Monoclinic Rb2Na2Cd2TeSe3 from first principles

Rb2Na2Cd2TeSe3 was derived from RbNaCdTe2 (I-4m2) by rearranging the Na and Cd atoms into a pattern of space group Cccm, then replacing 75% of the Te by Se in an ordered pattern.

The geometry is from PBEsol (VASP, 450 eV cutoff) under symmetry constraints. Single-point runs followed with the hybrid HSE06 (VASP). Values from the machine-learned potential SevenNet-0 follow a separate relaxation.

Computing times, on virtual CPUs of a shared Intel Xeon server
Method | k-points | One run
PBEsol (VASP) | 4×4×4 | not given
r2SCAN (GPAW) | 4×4×4 | 5.5 min on 8 CPUs
mTASK (VASP) | 4×4×4 | not given
HSE06 (VASP) | 3×3×2 | not given
SevenNet-0 | n/a | under 1 s on 1 CPU
One run is the wall time to compute the 10-atom cell from scratch, at fixed geometry with those k-points, plus any analysis of its bands, orbitals and charges, which differs between methods.

Spin-orbit coupling is left out of the properties listed below, though the crystal holds Te.

data_Rb2Na2Cd2TeSe3
_symmetry_space_group_name_H-M 'Pm'
_symmetry_Int_Tables_number 6
_cell_length_a 6.543
_cell_length_b 6.494
_cell_length_c 7.941
_cell_angle_alpha 90
_cell_angle_beta 114.15
_cell_angle_gamma 90
loop_
_atom_site_label
_atom_site_fract_x
_atom_site_fract_y
_atom_site_fract_z
Na1 0.0096 0.2543 0.5091
Cd1 0.5009 0.2527 0.5028
Rb1 0.9845 0 0.994
Rb2 0.4926 0.5 0.9943
Se1 0.3897 0 0.7207
Se2 0.8346 0.5 0.7249
Se3 0.1684 0.5 0.2864
Te1 0.6093 0 0.2558

At 0 K, PBEsol finds no imaginary vibration at the zone centre, though SevenNet-0 finds almost no stiffness against one strain. Its PBEsol energy of mixing from RbNaCdTe2 and RbNaCdSe2 in the P2/m structure is +4 meV/atom.

Method | Band gap (eV) | Formation energy (eV/atom) | Volume per atom (Å³) | Bulk modulus (GPa)
PBEsol | 1.35 | −0.881 | 30.79 | 17
HSE06 | 2.29 | n/a | n/a | n/a
SevenNet-0 | n/a | −0.937 | 33.17 | n/a

In PBEsol the gap is direct in this ordered cell; the valence edge is mainly Se p and Te p. mTASK in the program VASP disagrees on the band gap, giving 3.64 eV. The hybrid RS-DDH in the program VASP has no result, as it needs a permittivity, and no sound one was reached.